Relaxed structures: PbSiN2

Biaxial strain was applied to PbSiN2 in the (0001) plane. Positive strain is tensile. Indices refer to the conventional cell of the ordered crystal (P3m1). The atoms and the rest of the lattice relaxed, so that the only stress is the imposed one.

PbSiN2 (P3m1), unstable to distortion according to a learned potential, relaxed in PBE+D3(BJ) (Quantum ESPRESSO):
{"group": "P3m1", "cell": {"a": 3.119, "c": 7.121}, "sites": [["N", "1a", 0, 0, 0.7782], ["N", "1c", "2/3", "1/3", 0.4687], ["Pb", "1c", "2/3", "1/3", 0.9662], ["Si", "1a", 0, 0, 0.5369]]}

PbSiN2 (P3m1), -1% biaxial strain in the (0001) plane, relaxed in PBE+D3(BJ) (Quantum ESPRESSO):
{"group": "P3m1", "cell": {"a": 3.087, "c": 7.124}, "sites": [["N", "1a", 0, 0, 0.7779], ["N", "1c", "2/3", "1/3", 0.4675], ["Pb", "1c", "2/3", "1/3", 0.9677], ["Si", "1a", 0, 0, 0.5369]]}

PbSiN2 (P3m1), -0.5% biaxial strain in the (0001) plane, relaxed in PBE+D3(BJ) (Quantum ESPRESSO):
{"group": "P3m1", "cell": {"a": 3.103, "c": 7.123}, "sites": [["N", "1a", 0, 0, 0.778], ["N", "1c", "2/3", "1/3", 0.4681], ["Pb", "1c", "2/3", "1/3", 0.9669], ["Si", "1a", 0, 0, 0.5369]]}

PbSiN2 (P3m1), +0.5% biaxial strain in the (0001) plane, relaxed in PBE+D3(BJ) (Quantum ESPRESSO):
{"group": "P3m1", "cell": {"a": 3.134, "c": 7.115}, "sites": [["N", "1a", 0, 0, 0.7784], ["N", "1c", "2/3", "1/3", 0.469], ["Pb", "1c", "2/3", "1/3", 0.9657], ["Si", "1a", 0, 0, 0.5368]]}

PbSiN2 (P3m1), +1% biaxial strain in the (0001) plane, relaxed in PBE+D3(BJ) (Quantum ESPRESSO):
{"group": "P3m1", "cell": {"a": 3.15, "c": 7.109}, "sites": [["N", "1a", 0, 0, 0.7786], ["N", "1c", "2/3", "1/3", 0.4694], ["Pb", "1c", "2/3", "1/3", 0.9652], ["Si", "1a", 0, 0, 0.5367]]}

PbSiN2 (P3m1), +1% biaxial strain in the (0001) plane, other dimensions held, relaxed in PBE+D3(BJ) (Quantum ESPRESSO):
{"group": "P3m1", "cell": {"a": 3.15, "c": 7.118}, "sites": [["N", "1a", 0, 0, 0.7785], ["N", "1c", "2/3", "1/3", 0.4697], ["Pb", "1c", "2/3", "1/3", 0.9648], ["Si", "1a", 0, 0, 0.5369]]}
